Computed properties of ScBrI2 (Cm)

ScBrI2 was modelled from AlBrI2 (Cm) by replacing Al by Sc.

Structure relaxed by HSE06+D3 in the program VASP. Also run on that structure: rSCAN (GPAW). Relaxed separately: r2SCAN+D3(BJ) (our DFT code) and the machine-learned potential PET-OMAD-S+D3(BJ).

Computing times, on virtual CPUs of a shared AMD EPYC server
Method | k-points | One run
HSE06+D3 (VASP) | 3×2×3 | not given
r2SCAN+D3(BJ) (our DFT code) | 8×6×8 | 82 s on 1 CPU
rSCAN (GPAW) | 8×6×8 | not given
RS-DDH (our DFT code) | 4×3×4 | 59 s on 1 CPU
PET-OMAD-S+D3(BJ) | n/a | under 1 s on 1 CPU
One run is the wall time to compute the 4-atom cell from scratch, at fixed geometry with those k-points, plus any analysis of its bands, orbitals and charges, which differs between methods. One run of RS-DDH (our DFT code) leaves out the run for its permittivity. Semilocal runs correct the energies, forces and stresses of HSE06+D3 (VASP) for a coarse k-mesh, and a single run's time leaves them out.

Spin-orbit coupling is left out of the properties listed below, though the crystal holds I. The formation energy's elemental references include the Br2 molecule and the I2 molecule. HSE06+D3 (VASP): In tests on layered crystals, this functional mostly had a layer's own lattice within 1%, but put the layers 2 to 3% too far apart. The HSE06+D3 k-mesh is coarse, which can put its gap about 0.1 eV off.

The crystal is monoclinic (Cm). Its primitive cell in JSON:
{"lattice_angstrom": [[0.0, 4.4596, 0.0], [-2.6234, 0.0, 5.7923], [7.1643, -2.2298, -0.0924]], "species": ["Sc", "Br", "I", "I"], "fractional": [[0.0015, 0.0187, 0.0029], [0.1551, 0.9517, 0.3101], [0.8334, 0.6247, 0.6668], [0.4989, 0.2918, 0.9977]]}

Sc has 1 Br at 2.41 and 3 I at 2.64 to 2.84 Å.

Method | Band gap (eV) | Formation energy (eV/atom) | Volume per atom (Å³) | Highest TO phonon at Γ (cm⁻¹)
HSE06+D3 | 3.51 | n/a | 46.00 | 342
r2SCAN+D3(BJ) | 2.67 | −1.641 | 42.79 | 338
PET-OMAD-S+D3(BJ) | n/a | −1.479 | 37.00 | 334
rSCAN | 2.69 | n/a | n/a | n/a

In HSE06+D3 the gap is indirect; the valence edge is mainly I p. The hybrid RS-DDH in our DFT code disagrees on the band gap, giving 4.65 eV. BEEF-vdW in the program VASP disagrees on the volume per atom, giving 49.50 Å³.

At 0 K, HSE06+D3 finds no imaginary vibration at the zone centre, though PET-OMAD-S+D3(BJ) finds a vibration that is very soft or unstable.